Relaxed structures: H4MnO2Br2

One point defect at a time was put into H4MnO2Br2: H vacancy; Br vacancy; Mn interstitial. The perfect cell has 36 atoms. Its lattice was held, and the atoms relaxed.

H4MnO2Br2 (C2/m), spin-polarized, not the ground state, relaxed in PBEsol:
{"group": "C2/m", "cell": {"a": 7.852, "b": 8.76, "c": 3.859, "beta": 101.32}, "sites": [["Br", "4i", 0.2438, 0, 0.5843], ["H", "8j", 0.0849, 0.3048, 0.1511], ["Mn", "2a", 0, 0, 0], ["O", "4g", 0, 0.2375, 0]]}

A neutral H vacancy in H4MnO2Br2 (C2/m), 36-atom cell, spin-polarized, not the ground state, relaxed in PBEsol:
35
Lattice="7.8517 0 -0.0656 0 -8.7599 0 -2.4741 4.38 -7.5478" pbc="T T T"
Mn 5.355 -4.355 -7.603
O 1.396 -1.968 -7.556
O 1.472 1.79 -7.558
O 5.33 2.321 -7.602
H 2.003 -2.535 -7.007
H -1.866 -1.692 -7.013
H -1.94 1.728 -7.001
Br 3.185 -4.219 -6.026
Br -0.726 0.009 -5.988
Br 2.916 -0.082 -5.455
Br -0.963 -4.376 -5.333
H 4.02 1.758 -4.486
H 0.331 -6.104 -4.436
H 4.093 -1.72 -4.36
H 0.185 -2.683 -4.31
O 4.562 -6.439 -3.881
Mn 4.673 -4.356 -3.891
O 0.827 2.065 -3.818
O 4.625 -2.286 -3.746
O 0.72 -2.083 -3.731
Mn 0.763 -0.004 -3.745
H 5.138 1.713 -3.352
H 1.34 -6.117 -3.202
H 5.182 -1.682 -3.193
H 1.276 -2.655 -3.15
Br 6.371 0.066 -2.297
Br 2.447 -4.4 -2.149
Br 6.067 -4.432 -1.603
Br 2.249 -0.028 -1.568
H 7.333 -6.076 -0.653
H 3.343 -6.947 -0.599
H 3.379 -2.083 -0.635
H 7.152 -2.633 -0.523
O 0.112 -6.656 -0.091
Mn 3.889 -4.349 -0.046

A neutral Br vacancy in H4MnO2Br2 (C2/m), 36-atom cell, spin-polarized, not the ground state, relaxed in PBEsol:
35
Lattice="7.8517 0 -0.0656 0 -8.7599 0 -2.4741 4.38 -7.5478" pbc="T T T"
Mn 1.324 0 -7.282
O 1.213 -2.178 -7.032
H -1.956 -1.734 -6.975
H -1.956 1.734 -6.975
O 1.213 2.178 -7.032
H 2.037 -2.71 -6.867
H 2.037 2.71 -6.867
Br 3.31 -4.38 -6.017
Br -0.931 0 -5.946
Br 2.989 0 -5.211
H 0.78 -2.31 -4.996
H 0.78 2.31 -4.996
H 4.291 -1.837 -4.499
H 4.291 1.837 -4.499
O 4.904 -6.307 -4.022
O 4.904 -2.453 -4.022
O 0.633 -2.112 -4.042
O 0.633 2.112 -4.042
Mn 0.716 0 -3.717
H 1.19 -6.023 -3.517
Mn 4.326 -4.38 -3.511
H 1.19 -2.737 -3.517
H 5.445 -1.871 -3.433
H 5.445 1.871 -3.433
Br 6.26 0 -2.396
Br 2.223 -4.38 -2.13
Br 2.224 0 -1.46
Br 5.882 -4.38 -1.401
H 7.209 -6.08 -0.559
H 7.209 -2.68 -0.559
Mn 7.743 0 -0.37
H 3.171 -7.093 -0.144
O 7.829 -6.693 -0.091
O 7.829 -2.067 -0.091
H 3.171 -1.667 -0.144

A neutral Mn interstitial in H4MnO2Br2 (C2/m), 36-atom cell, spin-polarized, not the ground state, relaxed in PBEsol:
37
Lattice="7.8517 0 -0.0656 0 -8.7599 0 -2.4741 4.38 -7.5478" pbc="T T T"
H 2.484 -2.398 -7.479
H 0.902 -2.339 -7.533
Mn 1.609 0.135 -7.508
O 5.3 -2.487 -7.377
O 5.01 2.265 -7.448
H -1.623 -2.223 -7.018
H 2.182 2.769 -6.979
H -2.167 1.72 -6.902
H -0.2 -2.6 -6.8
Br -0.592 0.272 -5.972
Br 2.735 -4.217 -5.708
Mn 0.414 -3.084 -5.287
Br 3.043 -0.041 -5.311
Br -1.315 -4.934 -5.213
H 4.252 -1.747 -4.403
H 3.88 1.722 -4.199
H 0.225 -6.114 -3.983
O 4.835 -2.35 -3.875
Mn 0.758 0.008 -3.753
O 0.609 -1.987 -3.715
Mn 4.452 -4.36 -3.563
O 0.9 -6.687 -3.547
O 4.19 -6.423 -3.485
H 5.368 -1.77 -3.275
H 1.475 -6.106 -2.991
H 1.107 -2.418 -2.985
H 4.726 -6.967 -2.859
Br 6.272 0.085 -2.238
Br 2.366 -4.146 -1.998
Br 6.307 -4.435 -1.678
Br 2.21 -0.191 -1.502
H 7.06 -2.72 -0.57
H 3.61 -1.673 -0.617
H 7.465 -6.206 -0.497
O 4.227 -6.289 -0.37
Mn 0.031 -0.133 -0.196
O 4.309 -2.199 -0.148
